Computed properties of MgCu3O4 (P4/mmm)

This crystal was modelled from CdZn3O4 (P4/mmm; itself made from ZnO by substitution) by replacing Cd by Mg, then replacing Zn by Cu.

Method
We optimised the atoms and lattice with plane-wave PBEsol in our DFT code, keeping the symmetry. We then ran the hybrid HSEsol (our DFT code) on the result. For comparison we relaxed it with the machine-learned potential MACE-MPA-0.

Computing times, on virtual CPUs of a shared Intel Xeon (Granite Rapids) server
Method | k-points | One run
PBEsol (our DFT code) | 11×11×4 | 90 s on 1 CPU
TPSS (VASP) | 11×11×4 | not given
HSEsol (our DFT code) | 6×6×2 | 3.6 min on 4 CPUs
MACE-MPA-0 | n/a | under 1 s on 1 CPU
One run is the wall time to compute the 8-atom cell from scratch, at fixed geometry with those k-points, plus any analysis of its bands, orbitals and charges, which differs between methods.

A machine-learned potential finds that this structure, once disturbed, distorts and gains at least 45 meV per atom. Bulk MgCu3O4 was computed with parallel spins. At its relaxed geometry under PBEsol, the lower of two antiparallel starts ends within 15 meV per magnetic atom, so the true order is left open.

Structure
data_MgCu3O4
_symmetry_space_group_name_H-M 'P4/mmm'
_symmetry_Int_Tables_number 123
_cell_length_a 2.966
_cell_length_b 2.966
_cell_length_c 8.349
_cell_angle_alpha 90
_cell_angle_beta 90
_cell_angle_gamma 90
loop_
_atom_site_label
_atom_site_fract_x
_atom_site_fract_y
_atom_site_fract_z
O1 0 0 0.2516
O2 0.5 0.5 0.5
O3 0.5 0.5 0
Cu1 0.5 0.5 0.2513
Cu2 0 0 0.5
Mg1 0 0 0

Stability
At 0 K, PBEsol finds no imaginary vibration at the zone centre, though MACE-MPA-0 finds it unstable, with imaginary vibration in a supercell of 32 atoms (down to 209i cm⁻¹).

Properties
Method | Formation energy (eV/atom) | Spin moment per atom (μB) | Volume per atom (Å³) | Bulk modulus (GPa)
PBEsol | −1.031 | 0.10 | 9.18 | 189
HSEsol | n/a | 0.38 | n/a | n/a
MACE-MPA-0 | n/a | n/a | 9.54 | 164

It has no band gap in PBEsol, and the states at the Fermi level are mainly Cu d and O p. r2SCAN in our DFT code has no result, as it didn't converge within the allowed steps.